Relaxed structures: In2GaP2As

Films of In2GaP2As with (010) faces were cut to different thicknesses. Each has the bulk's composition, and bare surfaces. Indices refer to the conventional cell of the ordered crystal (Imm2). The in-plane lattice was held at the bulk's, and all atoms relaxed.

The (010) surface of In2GaP2As (Imm2), 6.1 Å film, relaxed in PBEsol (VASP):
6
Lattice="4.103 0 0 0 5.8156 0 0 0 17.1235" pbc="T T F"
P 2.052 4.237 6.383
In 0 5.599 6.857
As 0 1.799 8.562
Ga 2.052 3.245 8.562
In 0 5.599 10.267
P 2.052 4.237 10.741

The (010) surface of In2GaP2As (Imm2), 12.3 Å film, relaxed in PBEsol (VASP):
12
Lattice="4.103 0 0 0 5.8156 0 0 0 23.2593" pbc="T T F"
P 2.052 4.189 6.375
In 0 5.49 6.977
Ga 2.052 3.09 8.461
As 0 1.705 8.593
P 2.052 4.37 10.475
In 0 0.056 10.674
In 2.052 2.964 12.585
P 0 1.462 12.784
As 2.052 4.613 14.667
Ga 0 0.182 14.798
In 2.052 2.582 16.283
P 0 1.282 16.884

The (010) surface of In2GaP2As (Imm2), 18.4 Å film, relaxed in PBEsol (VASP):
18
Lattice="4.103 0 0 0 5.8156 0 0 0 29.3951" pbc="T T F"
P 2.052 4.157 6.378
In 0 5.461 6.968
Ga 2.052 3.064 8.468
As 0 1.678 8.58
P 2.052 4.334 10.489
In 0 0.021 10.651
In 2.052 2.941 12.62
P 0 1.447 12.749
Ga 0 0.124 14.698
As 2.052 4.56 14.698
P 0 1.447 16.646
In 2.052 2.941 16.775
In 0 0.021 18.745
P 2.052 4.334 18.906
As 0 1.678 20.815
Ga 2.052 3.064 20.927
In 0 5.461 22.427
P 2.052 4.157 23.018
